Relaxed structures: GaAlSb2

One point defect at a time was put into GaAlSb2: Ga vacancy (site 1 of 3); Al-on-Ga antisite (site 1 of 3); Sb interstitial. The perfect cell has 36 atoms. Its lattice was held, and the atoms relaxed.

A neutral Ga vacancy (site 1 of 3) in GaAlSb2 (Cm), 36-atom cell, relaxed in LDA (VASP):
35
Lattice="2.7181 0.7309 -9.8691 -6.0468 -8.3058 0 -9.397 4.1529 0" pbc="T T T"
Ga -0.295 -2.362 -9.319
Ga -1.44 1.896 -9.319
Al -4.514 -1.214 -8.752
Al -3.247 -5.448 -8.729
Al -5.542 3.085 -8.729
Sb -10.503 -2.824 -8.244
Sb -2.573 -2.935 -8.088
Sb -3.698 1.249 -8.088
Sb -6.929 -1.863 -7.793
Sb -5.596 -5.965 -7.544
Sb -7.833 2.354 -7.544
Al -6.414 -3.894 -6.094
Al -7.502 0.152 -6.094
Al 0.776 0.209 -6.008
Ga -10.541 -2.835 -5.598
Ga -2.214 -2.832 -5.483
Ga -3.336 1.34 -5.483
Sb -8.663 -4.53 -4.787
Sb -9.767 -0.426 -4.787
Sb -1.493 -0.401 -4.778
Sb -12.749 -3.428 -4.254
Sb -4.475 -3.435 -4.274
Sb -5.594 0.727 -4.274
Al -5.244 -1.41 -2.755
Al -4.09 -5.574 -2.683
Al -6.334 2.771 -2.683
Ga -8.349 -4.472 -2.154
Ga -9.466 -0.319 -2.154
Ga -1.12 -0.301 -2.179
Sb -6.416 -6.174 -1.498
Sb -7.53 -2.025 -1.538
Sb -8.648 2.123 -1.498
Sb -3.37 -0.906 -0.945
Sb -10.577 -4.859 -0.784
Sb -11.588 -1.101 -0.784

A neutral Al-on-Ga antisite (site 1 of 3) in GaAlSb2 (Cm), 36-atom cell, relaxed in LDA (VASP):
36
Lattice="2.7181 0.7309 -9.8691 -6.0468 -8.3058 0 -9.397 4.1529 0" pbc="T T T"
Al -8.578 -2.307 -9.315
Ga -0.303 -2.303 -9.318
Ga -1.418 1.84 -9.318
Al -3.332 -5.348 -8.773
Al -4.435 -1.193 -8.776
Al -5.566 2.956 -8.773
Sb -10.847 -2.917 -8.074
Sb -2.55 -2.915 -8.085
Sb -3.668 1.243 -8.085
Sb -5.607 -5.959 -7.546
Sb -6.702 -1.802 -7.534
Sb -7.84 2.343 -7.546
Al -6.374 -3.941 -6.026
Al -7.491 0.213 -6.026
Al 0.788 0.212 -6.029
Ga -10.507 -2.825 -5.472
Ga -2.22 -2.823 -5.481
Ga -3.337 1.329 -5.481
Sb -8.647 -4.551 -4.789
Sb -9.763 -0.4 -4.789
Sb -1.483 -0.399 -4.786
Sb -12.758 -3.431 -4.256
Sb -4.474 -3.43 -4.263
Sb -5.591 0.724 -4.263
Al -4.133 -5.56 -2.744
Al -5.25 -1.412 -2.744
Al -6.365 2.737 -2.744
Ga -8.291 -4.46 -2.192
Ga -9.41 -0.3 -2.192
Ga -1.132 -0.304 -2.187
Sb -6.418 -6.18 -1.527
Sb -7.538 -2.027 -1.529
Sb -8.652 2.128 -1.527
Sb -10.531 -5.075 -0.953
Sb -11.656 -0.891 -0.953
Sb -3.375 -0.908 -0.944

A neutral Sb interstitial in GaAlSb2 (Cm), 36-atom cell, relaxed in LDA (VASP):
37
Lattice="2.7181 0.7309 -9.8691 -6.0468 -8.3058 0 -9.397 4.1529 0" pbc="T T T"
Ga -0.249 -2.352 -9.6
Ga -1.348 1.767 -9.503
Al -3.414 -5.225 -8.886
Al -4.276 -1.152 -8.91
Al -5.618 2.852 -8.835
Sb -8.445 -3.599 -8.373
Sb -2.437 -2.888 -8.17
Sb -3.592 1.288 -8.177
Ga -9.367 -0.799 -8.039
Sb -11.291 -2.998 -7.923
Sb -7.916 2.311 -7.657
Sb -5.626 -5.948 -7.636
Sb -6.419 -1.741 -7.452
Al -7.562 0.235 -6.071
Al 0.848 0.224 -6.135
Al -6.302 -3.965 -6.014
Ga -3.277 1.356 -5.564
Ga -2.17 -2.802 -5.546
Ga -10.584 -2.832 -5.392
Sb -8.632 -4.516 -4.857
Sb -1.43 -0.376 -4.885
Sb -9.776 -0.407 -4.767
Sb -5.562 0.763 -4.392
Sb -4.379 -3.469 -4.289
Sb -12.832 -3.44 -4.224
Al -5.226 -1.392 -2.907
Al -6.405 2.698 -2.797
Al -4.057 -5.538 -2.69
Ga -8.21 -4.405 -2.273
Ga -1.087 -0.287 -2.296
Ga -9.452 -0.323 -2.159
Sb -6.395 -6.167 -1.614
Sb -7.483 -1.979 -1.625
Sb -8.672 2.11 -1.575
Sb -10.471 -5.133 -1.119
Sb -3.34 -0.94 -1.134
Sb -11.581 -1.172 -0.869
